Relaxed structures: HfMoO5

In HfMoO5, every Hf atom was replaced by V or W. Each began in the structure of HfMoO5, and the atoms and the lattice relaxed within its symmetry.

VMoO5 (I4mm), held on the lattice of HfMoO5, relaxed in PBEsol (VASP):
{"group": "I4mm", "cell": {"a": 5.255, "c": 9.618}, "sites": [["Mo", "2a", 0, 0, 0.1974], ["O", "2a", 0, 0, 0.0018], ["O", "8c", 0.2491, 0.2491, 0.7498], ["V", "2a", 0, 0, 0.8014]]}
